Crystal record: Pt3NiTe4 (R3m)

The starting structure is that of PtTe (R-3m), with 1/4 of the Pt replaced by Ni in one ordered arrangement.

VASP relaxed the cell in rev-vdW-DF2, with PBE PAW potentials (Ni, Te, Pt), a 450 eV cutoff, Gaussian smearing of 0.1 eV.

Computing times, on virtual CPUs of a shared server
Method | k-points | One run
rev-vdW-DF2 (VASP) | 11×11×11 | 3.1 min on 6 CPUs
One run is the wall time to compute the 8-atom cell from scratch, at fixed geometry with those k-points, plus any analysis of its bands, orbitals and charges, which differs between methods.

The density of states is a broadened average over interpolated bands, and can be 20% or more from the value at the Fermi level itself. The properties listed below are for a state with no moment on Ni. The k-mesh alone can make changes of about 3% in the density of states, so its trend here is hardly resolved.

Formation energy (eV/atom): rev-vdW-DF2 gives −0.267
Volume per atom (Å³): rev-vdW-DF2 gives 22.35
Density of states at E_F (states/eV per atom): rev-vdW-DF2 gives 0.49

It has no band gap in rev-vdW-DF2, and the states at the Fermi level are mainly Te p and Pt d.

The crystal is trigonal (R3m). Its primitive cell in POSCAR format:
Pt3NiTe4
1.0
1.9724 0 3.4162
3.9447 0 0
-1.9724 13.2662 1.1387
Ni Te Pt
1 4 3
Direct
0.3151 0.3699 0.0548
0.5515 0.8969 0.3454
0.9553 0.0894 0.1341
0.0473 0.9055 0.8582
0.4494 0.1012 0.6517
0.6803 0.6394 0.959
0.8151 0.3699 0.5548
0.186 0.6279 0.4419